Relaxed structures: CdHg2ZnTe4

In CdHg2ZnTe4, one Zn atom in 4 was replaced by Mg, In or Sb. All runs used one cell of 32 atoms, in which the atoms and the lattice relaxed.

CdHg2ZnTe4 (P-42m), relaxed in r2SCAN+D4 (our DFT code):
{"group": "P-42m", "cell": {"a": 6.429, "c": 6.407}, "sites": [["Cd", "1a", 0, 0, 0], ["Hg", "2f", 0, 0.5, 0.5], ["Te", "4n", 0.2608, 0.2608, 0.7621], ["Zn", "1d", 0.5, 0.5, 0]]}

CdHg2ZnTe4 (P-42m), relaxed in HISS (our DFT code):
{"group": "P-42m", "cell": {"a": 6.422, "c": 6.401}, "sites": [["Cd", "1a", 0, 0, 0], ["Hg", "2f", 0, 0.5, 0.5], ["Te", "4n", 0.2599, 0.2599, 0.7599], ["Zn", "1d", 0.5, 0.5, 0]]}

CdHg2ZnTe4 (P-42m), relaxed in HSE06 (VASP):
{"group": "P-42m", "cell": {"a": 6.457, "c": 6.438}, "sites": [["Cd", "1a", 0, 0, 0], ["Hg", "2f", 0, 0.5, 0.5], ["Te", "4n", 0.26, 0.26, 0.7604], ["Zn", "1d", 0.5, 0.5, 0]]}

Mg substituting for Zn in CdHg2ZnTe4 (P-42m), 1 in 4, relaxed in r2SCAN (our DFT code):
{"group": "I-42m", "cell": {"a": 12.96, "c": 12.914}, "sites": [["Cd", "8i", 0.2481, 0.2481, 0.5004], ["Hg", "16j", 0, 0.2523, 0.2523], ["Mg", "2a", 0, 0, 0], ["Te", "8i", 0.1188, 0.1188, 0.6196], ["Te", "8i", 0.125, 0.125, 0.1244], ["Te", "16j", 0.1187, 0.3797, 0.8819], ["Zn", "2b", 0, 0, 0.5], ["Zn", "4c", 0, 0.5, 0]]}

Mg substituting for Zn in CdHg2ZnTe4 (P-42m), 1 in 4, relaxed in PBEsol (our DFT code):
{"group": "I-42m", "cell": {"a": 12.842, "c": 12.796}, "sites": [["Cd", "8i", 0.2479, 0.2479, 0.5002], ["Hg", "16j", 0.0001, 0.2523, 0.7478], ["Mg", "2a", 0, 0, 0], ["Te", "8i", 0.1189, 0.1189, 0.6198], ["Te", "8i", 0.1257, 0.1257, 0.1249], ["Te", "16j", 0.1189, 0.3796, 0.8818], ["Zn", "2b", 0, 0, 0.5], ["Zn", "4c", 0, 0.5, 0]]}

Mg substituting for Zn in CdHg2ZnTe4 (P-42m), 1 in 4, relaxed in r2SCAN+D4 (our DFT code):
{"group": "I-42m", "cell": {"a": 12.906, "c": 12.855}, "sites": [["Cd", "8i", 0.2481, 0.2481, 0.5003], ["Hg", "16j", 0.0001, 0.2523, 0.7478], ["Mg", "2a", 0, 0, 0], ["Te", "8i", 0.1188, 0.1188, 0.6196], ["Te", "8i", 0.1249, 0.1249, 0.1244], ["Te", "16j", 0.1187, 0.3798, 0.882], ["Zn", "2b", 0, 0, 0.5], ["Zn", "4c", 0, 0.5, 0]]}

Mg substituting for Zn in CdHg2ZnTe4 (P-42m), 1 in 4, relaxed in HISS (our DFT code):
{"group": "I-42m", "cell": {"a": 12.887, "c": 12.844}, "sites": [["Cd", "8i", 0.2482, 0.2482, 0.5001], ["Hg", "16j", 0.0001, 0.252, 0.748], ["Mg", "2a", 0, 0, 0], ["Te", "8i", 0.1193, 0.1193, 0.6205], ["Te", "8i", 0.1253, 0.1253, 0.1253], ["Te", "16j", 0.1192, 0.3795, 0.8808], ["Zn", "2b", 0, 0, 0.5], ["Zn", "4c", 0, 0.5, 0]]}

Mg substituting for Zn in CdHg2ZnTe4 (P-42m), 1 in 4, relaxed in HSE06 (VASP):
{"group": "I-42m", "cell": {"a": 12.956, "c": 12.915}, "sites": [["Cd", "8i", 0.2483, 0.2483, 0.5002], ["Hg", "16j", 0, 0.2519, 0.7481], ["Mg", "2a", 0, 0, 0], ["Te", "8i", 0.1193, 0.1193, 0.6203], ["Te", "8i", 0.1248, 0.1248, 0.1246], ["Te", "16j", 0.1192, 0.3795, 0.881], ["Zn", "2b", 0, 0, 0.5], ["Zn", "4c", 0, 0.5, 0]]}

In substituting for Zn in CdHg2ZnTe4 (P-42m), 1 in 4, relaxed in r2SCAN (our DFT code):
{"group": "I-42m", "cell": {"a": 12.996, "c": 13.006}, "sites": [["Cd", "8i", 0.2482, 0.2482, 0.4984], ["Hg", "16j", 0.0042, 0.2543, 0.7458], ["In", "2a", 0, 0, 0], ["Te", "8i", 0.1192, 0.1192, 0.6179], ["Te", "8i", 0.1265, 0.1265, 0.1276], ["Te", "16j", 0.1189, 0.3802, 0.8826], ["Zn", "2b", 0, 0, 0.5], ["Zn", "4c", 0, 0.5, 0]]}

In substituting for Zn in CdHg2ZnTe4 (P-42m), 1 in 4, relaxed in PBEsol (our DFT code):
{"group": "I-42m", "cell": {"a": 12.873, "c": 12.879}, "sites": [["Cd", "8i", 0.248, 0.248, 0.4981], ["Hg", "16j", 0.0038, 0.2539, 0.746], ["In", "2a", 0, 0, 0], ["Te", "8i", 0.1194, 0.1194, 0.6181], ["Te", "8i", 0.1271, 0.1271, 0.1279], ["Te", "16j", 0.1191, 0.38, 0.8823], ["Zn", "2b", 0, 0, 0.5], ["Zn", "4c", 0, 0.5, 0]]}

In substituting for Zn in CdHg2ZnTe4 (P-42m), 1 in 4, relaxed in r2SCAN+D4 (our DFT code):
{"group": "I-42m", "cell": {"a": 12.94, "c": 12.948}, "sites": [["Cd", "8i", 0.2482, 0.2482, 0.4983], ["Hg", "16j", 0.0042, 0.2543, 0.7457], ["In", "2a", 0, 0, 0], ["Te", "8i", 0.1192, 0.1192, 0.6178], ["Te", "8i", 0.1265, 0.1265, 0.1277], ["Te", "16j", 0.1189, 0.3802, 0.8827], ["Zn", "2b", 0, 0, 0.5], ["Zn", "4c", 0, 0.5, 0]]}

In substituting for Zn in CdHg2ZnTe4 (P-42m), 1 in 4, relaxed in HSE06 (VASP):
{"group": "I-42m", "cell": {"a": 13.0, "c": 13.002}, "sites": [["Cd", "8i", 0.248, 0.248, 0.4982], ["Hg", "16j", 0.0036, 0.2538, 0.7462], ["In", "2a", 0, 0, 0], ["Te", "8i", 0.1196, 0.1196, 0.619], ["Te", "8i", 0.1261, 0.1261, 0.1271], ["Te", "16j", 0.1194, 0.3798, 0.8816], ["Zn", "2b", 0, 0, 0.5], ["Zn", "4c", 0, 0.5, 0]]}

Sb substituting for Zn in CdHg2ZnTe4 (P-42m), 1 in 4, spin-polarized, relaxed in r2SCAN (our DFT code):
{"group": "I-42m", "cell": {"a": 13.005, "c": 13.132}, "sites": [["Cd", "8i", 0.2484, 0.2484, 0.499], ["Hg", "16j", 0.0032, 0.2568, 0.7413], ["Sb", "2a", 0, 0, 0], ["Te", "8i", 0.1192, 0.1192, 0.6172], ["Te", "8i", 0.1311, 0.1311, 0.1362], ["Te", "16j", 0.1165, 0.3782, 0.8837], ["Zn", "2b", 0, 0, 0.5], ["Zn", "4c", 0, 0.5, 0]]}

Sb substituting for Zn in CdHg2ZnTe4 (P-42m), 1 in 4, spin-polarized, relaxed in PBEsol (our DFT code):
{"group": "I-42m", "cell": {"a": 12.884, "c": 12.996}, "sites": [["Cd", "8i", 0.248, 0.248, 0.4986], ["Hg", "16j", 0.0032, 0.2563, 0.7421], ["Sb", "2a", 0, 0, 0], ["Te", "8i", 0.1193, 0.1193, 0.6176], ["Te", "8i", 0.1316, 0.1316, 0.1359], ["Te", "16j", 0.117, 0.3783, 0.8833], ["Zn", "2b", 0, 0, 0.5], ["Zn", "4c", 0, 0.5, 0]]}

Sb substituting for Zn in CdHg2ZnTe4 (P-42m), 1 in 4, spin-polarized, relaxed in r2SCAN+D4 (our DFT code):
{"group": "I-42m", "cell": {"a": 12.942, "c": 13.081}, "sites": [["Cd", "8i", 0.2488, 0.2488, 0.4991], ["Hg", "16j", 0.0034, 0.2569, 0.7409], ["Sb", "2a", 0, 0, 0], ["Te", "8i", 0.1193, 0.1193, 0.6168], ["Te", "8i", 0.131, 0.131, 0.1368], ["Te", "16j", 0.1163, 0.378, 0.8838], ["Zn", "2b", 0, 0, 0.5], ["Zn", "4c", 0, 0.5, 0]]}
